Crystal record: Y3Zn2In3 (P-62m)

Y3Zn2In3 was derived from Y3Cu2In3 (P-62m) by replacing Cu by Zn.

Structure relaxed by PBEsol in our DFT code. Also run on that structure: r2SCAN (VASP). Relaxed separately: the hybrid HSE06 (our DFT code) and the machine-learned potential SevenNet-l3i5.

Computing times, on virtual CPUs of a shared AMD EPYC server
Method | k-points | One run
PBEsol (our DFT code) | 5×5×9 | 26 s on 1 CPU
r2SCAN (VASP) | 5×5×9 | not given
HISS (our DFT code) | 4×4×7 | 50 s on 4 CPUs
HSE06 (our DFT code) | 4×4×7 | 43 s on 4 CPUs
SevenNet-l3i5 | n/a | under 1 s on 1 CPU
One run is the wall time to compute the 8-atom cell from scratch, at fixed geometry with those k-points, plus any analysis of its bands, orbitals and charges, which differs between methods.

HSE06 tends to make a metal's bands too wide and its moments too large, so a GGA is often nearer to measurement. The density of states is a broadened average over interpolated bands, and can be 20% or more from the value at the Fermi level itself.

Hexagonal, P-62m (No. 189), with a = 7.437 Å, c = 3.858 Å
Zn 2d (1/3, 2/3, 1/2)
Y 3f (0, 0.5986, 0)
In 3g (0, 0.2433, 1/2)

Property | Method and value
Formation energy (eV/atom) | PBEsol gives −0.465, HSE06 gives −0.509, SevenNet-l3i5 gives −0.468
Volume per atom (Å³) | PBEsol gives 23.10, HSE06 gives 24.29, SevenNet-l3i5 gives 24.34
Density of states at E_F (states/eV per atom) | PBEsol gives 0.61, HSE06 gives 0.48, r2SCAN gives 0.52
Highest phonon at Γ (cm⁻¹) | HSE06 gives 175, SevenNet-l3i5 gives 146

It has no band gap in PBEsol. It has none in HISS or HSE06 either.

At 0 K, HSE06 finds no imaginary vibration at the zone centre, though SevenNet-l3i5 finds almost no stiffness against one strain.